Relaxed structures: WMoSe4

In WMoSe4, one Se atom in 16 (site 4 of 4) was replaced by P, As or I. All runs used one cell of 24 atoms, in which the atoms and the lattice relaxed.

P substituting for Se (site 4 of 4) in WMoSe4 (R3m), 1 in 16, relaxed in r2SCAN+rVV10:
{"group": "R3m", "cell": {"a": 6.623, "c": 38.526}, "sites": [["Mo", "3a", 0, 0, 0.1685], ["Mo", "9b", 0.1688, 0.3376, 0.5016], ["P", "3a", 0, 0, 0.8734], ["Se", "3a", 0, 0, 0.2892], ["Se", "3a", 0, 0, 0.3753], ["Se", "3a", 0, 0, 0.7912], ["Se", "9b", 0.0005, 0.5003, 0.3751], ["Se", "9b", 0.0022, 0.5011, 0.7921], ["Se", "9b", 0.1673, 0.3345, 0.2109], ["Se", "9b", 0.1676, 0.3352, 0.6223], ["W", "3a", 0, 0, 0.6651], ["W", "9b", 0, 0.5, 0.6654]]}

P substituting for Se (site 4 of 4) in WMoSe4 (R3m), 1 in 16, relaxed in rVV10:
{"group": "R3m", "cell": {"a": 6.728, "c": 38.637}, "sites": [["Mo", "3a", 0, 0, 0.1682], ["Mo", "9b", 0.1689, 0.3378, 0.5014], ["P", "3a", 0, 0, 0.8734], ["Se", "3a", 0, 0, 0.2888], ["Se", "3a", 0, 0, 0.3763], ["Se", "3a", 0, 0, 0.7903], ["Se", "9b", 0.0005, 0.5003, 0.3761], ["Se", "9b", 0.0021, 0.5011, 0.7913], ["Se", "9b", 0.1673, 0.3345, 0.2112], ["Se", "9b", 0.1676, 0.3353, 0.622], ["W", "3a", 0, 0, 0.6654], ["W", "9b", 0, 0.5, 0.6657]]}

As substituting for Se (site 4 of 4) in WMoSe4 (R3m), 1 in 16, relaxed in r2SCAN+rVV10:
{"group": "R3m", "cell": {"a": 6.635, "c": 38.54}, "sites": [["As", "3a", 0, 0, 0.623], ["Mo", "3a", 0, 0, 0.3318], ["Mo", "9b", 0.0006, 0.5003, 0.3321], ["Se", "3a", 0, 0, 0.1249], ["Se", "3a", 0, 0, 0.2108], ["Se", "3a", 0, 0, 0.7082], ["Se", "9b", 0.0009, 0.5004, 0.6229], ["Se", "9b", 0.0011, 0.5006, 0.2109], ["Se", "9b", 0.1668, 0.3336, 0.4582], ["Se", "9b", 0.1678, 0.3356, 0.0416], ["W", "3a", 0, 0, 0.8348], ["W", "9b", 0.1667, 0.3335, 0.168]]}

As substituting for Se (site 4 of 4) in WMoSe4 (R3m), 1 in 16, relaxed in rVV10:
{"group": "R3m", "cell": {"a": 6.743, "c": 38.645}, "sites": [["As", "3a", 0, 0, 0.8773], ["Mo", "3a", 0, 0, 0.1678], ["Mo", "9b", 0.167, 0.3339, 0.5008], ["Se", "3a", 0, 0, 0.2889], ["Se", "3a", 0, 0, 0.3762], ["Se", "3a", 0, 0, 0.7908], ["Se", "9b", 0.0003, 0.5002, 0.3761], ["Se", "9b", 0.0022, 0.5011, 0.7908], ["Se", "9b", 0.1671, 0.3342, 0.2106], ["Se", "9b", 0.1673, 0.3345, 0.6222], ["W", "3a", 0, 0, 0.6656], ["W", "9b", 0.0001, 0.5, 0.6657]]}

I substituting for Se (site 4 of 4) in WMoSe4 (R3m), 1 in 16, relaxed in r2SCAN+rVV10:
{"group": "R3m", "cell": {"a": 6.638, "c": 39.81}, "sites": [["I", "3a", 0, 0, 0.6188], ["Mo", "3a", 0, 0, 0.335], ["Mo", "9b", 0.1718, 0.3435, 0.6686], ["Se", "3a", 0, 0, 0.1241], ["Se", "3a", 0, 0, 0.2076], ["Se", "3a", 0, 0, 0.7085], ["Se", "9b", 0.0002, 0.5001, 0.1241], ["Se", "9b", 0.0004, 0.5002, 0.7103], ["Se", "9b", 0.167, 0.334, 0.96], ["Se", "9b", 0.1673, 0.3345, 0.5407], ["W", "3a", 0, 0, 0.8323], ["W", "9b", 0.0002, 0.5001, 0.8325]]}

I substituting for Se (site 4 of 4) in WMoSe4 (R3m), 1 in 16, relaxed in rVV10:
{"group": "R3m", "cell": {"a": 6.742, "c": 39.847}, "sites": [["I", "3a", 0, 0, 0.8821], ["Mo", "3a", 0, 0, 0.1648], ["Mo", "9b", 0.0099, 0.505, 0.1646], ["Se", "3a", 0, 0, 0.2918], ["Se", "3a", 0, 0, 0.3768], ["Se", "3a", 0, 0, 0.7907], ["Se", "9b", 0.0006, 0.5003, 0.8739], ["Se", "9b", 0.0015, 0.5008, 0.292], ["Se", "9b", 0.1668, 0.3335, 0.7101], ["Se", "9b", 0.1668, 0.3337, 0.1222], ["W", "3a", 0, 0, 0.6678], ["W", "9b", 0.1668, 0.3336, 0.001]]}
